Relaxed structures: ScMo5

Films of ScMo5 were cut with (010) or (100) faces. Each has the bulk's composition, and bare surfaces. Indices refer to the conventional cell of the ordered crystal (Cmmm). On the cubic axes of the simpler crystal in which Sc and Mo aren't told apart, (010) is of the type {100} and (100) is of the type {110}. The in-plane lattice was held at the bulk's, and all atoms relaxed.

The (010) surface of ScMo5 (Cmmm), 9.6 Å film, relaxed in r2SCAN:
12
Lattice="4.5067 0 0 0 4.4603 0 0 0 21.1421" pbc="T T F"
Mo 0 0 6.745
Mo 2.253 2.23 6.722
Mo 2.253 0 8.129
Sc 0 2.23 8.184
Mo 0 0 9.839
Mo 2.253 2.23 9.848
Mo 2.253 0 11.294
Mo 0 2.23 11.303
Sc 0 0 12.958
Mo 2.253 2.23 13.013
Mo 2.253 0 14.42
Mo 0 2.23 14.397

The (010) surface of ScMo5 (Cmmm), 9.6 Å film, relaxed in PBEsol:
12
Lattice="4.4698 0 0 0 4.4326 0 0 0 21.1421" pbc="T T F"
Mo 0 0 6.77
Mo 2.235 2.216 6.76
Mo 2.235 0 8.155
Sc 0 2.216 8.206
Mo 0 0 9.83
Mo 2.235 2.216 9.845
Mo 2.235 0 11.297
Mo 0 2.216 11.312
Sc 0 0 12.936
Mo 2.235 2.216 12.987
Mo 2.235 0 14.382
Mo 0 2.216 14.372

The (010) surface of ScMo5 (Cmmm), 9.6 Å film, relaxed in r2SCAN+SOC:
12
Lattice="4.5069 0 0 0 4.4614 0 0 0 21.1421" pbc="T T F"
Mo 0 0 6.742
Mo 2.253 2.231 6.721
Mo 2.253 0 8.129
Sc 0 2.231 8.183
Mo 0 0 9.839
Mo 2.253 2.231 9.847
Mo 2.253 0 11.295
Mo 0 2.231 11.303
Sc 0 0 12.959
Mo 2.253 2.231 13.013
Mo 2.253 0 14.421
Mo 0 2.231 14.4

The (100) surface of ScMo5 (Cmmm), 11.1 Å film, relaxed in r2SCAN:
30
Lattice="4.5067 0 0 0 9.6728 0 0 0 21.8654" pbc="T T F"
Sc 0 4.836 6.208
Mo 0 1.683 6.548
Mo 0 7.99 6.548
Mo 2.253 3.057 6.581
Mo 2.253 6.616 6.581
Mo 2.253 0 6.724
Mo 2.253 4.836 8.648
Sc 0 0 8.747
Mo 2.253 1.664 8.715
Mo 0 3.171 8.652
Mo 0 6.502 8.652
Mo 2.253 8.008 8.715
Mo 2.253 0 10.933
Mo 0 1.72 10.933
Mo 2.253 3.193 10.933
Sc 0 4.836 10.933
Mo 2.253 6.479 10.933
Mo 0 7.953 10.933
Sc 0 0 13.118
Mo 2.253 1.664 13.15
Mo 2.253 8.008 13.15
Mo 0 3.171 13.213
Mo 2.253 4.836 13.218
Mo 0 6.502 13.213
Mo 2.253 0 15.142
Mo 0 1.683 15.318
Mo 2.253 3.057 15.284
Mo 2.253 6.616 15.284
Mo 0 7.99 15.318
Sc 0 4.836 15.657

The (100) surface of ScMo5 (Cmmm), 11.1 Å film, relaxed in PBEsol:
30
Lattice="4.4698 0 0 0 9.576 0 0 0 21.8654" pbc="T T F"
Sc 0 4.788 6.231
Mo 0 1.655 6.577
Mo 2.235 3.033 6.604
Mo 2.235 6.543 6.604
Mo 0 7.921 6.577
Mo 2.235 0 6.725
Mo 2.235 1.645 8.731
Mo 0 3.149 8.67
Mo 2.235 4.788 8.659
Mo 0 6.427 8.67
Mo 2.235 7.931 8.731
Sc 0 0 8.758
Mo 2.235 0 10.933
Mo 0 1.695 10.933
Mo 2.235 3.164 10.933
Sc 0 4.788 10.933
Mo 2.235 6.412 10.933
Mo 0 7.881 10.933
Sc 0 0 13.108
Mo 2.235 1.645 13.134
Mo 2.235 7.931 13.134
Mo 0 3.149 13.196
Mo 2.235 4.788 13.207
Mo 0 6.427 13.196
Mo 2.235 0 15.14
Mo 0 1.655 15.288
Mo 2.235 3.033 15.261
Mo 2.235 6.543 15.261
Mo 0 7.921 15.288
Sc 0 4.788 15.635

The (100) surface of ScMo5 (Cmmm), 11.1 Å film, relaxed in r2SCAN+SOC:
30
Lattice="4.5069 0 0 0 9.6758 0 0 0 21.8654" pbc="T T F"
Sc 0 4.838 6.206
Mo 0 1.682 6.547
Mo 0 7.994 6.547
Mo 2.253 3.057 6.58
Mo 2.253 6.619 6.58
Mo 2.253 0 6.721
Mo 2.253 4.838 8.645
Sc 0 0 8.747
Mo 2.253 1.665 8.716
Mo 0 3.173 8.652
Mo 0 6.503 8.652
Mo 2.253 8.011 8.716
Mo 2.253 0 10.933
Mo 0 1.721 10.933
Mo 2.253 3.194 10.933
Sc 0 4.838 10.933
Mo 2.253 6.481 10.933
Mo 0 7.955 10.933
Sc 0 0 13.118
Mo 2.253 1.665 13.149
Mo 2.253 8.011 13.149
Mo 0 3.173 13.213
Mo 2.253 4.838 13.22
Mo 0 6.503 13.213
Mo 2.253 0 15.144
Mo 0 1.682 15.318
Mo 2.253 3.057 15.285
Mo 2.253 6.619 15.285
Mo 0 7.994 15.318
Sc 0 4.838 15.659
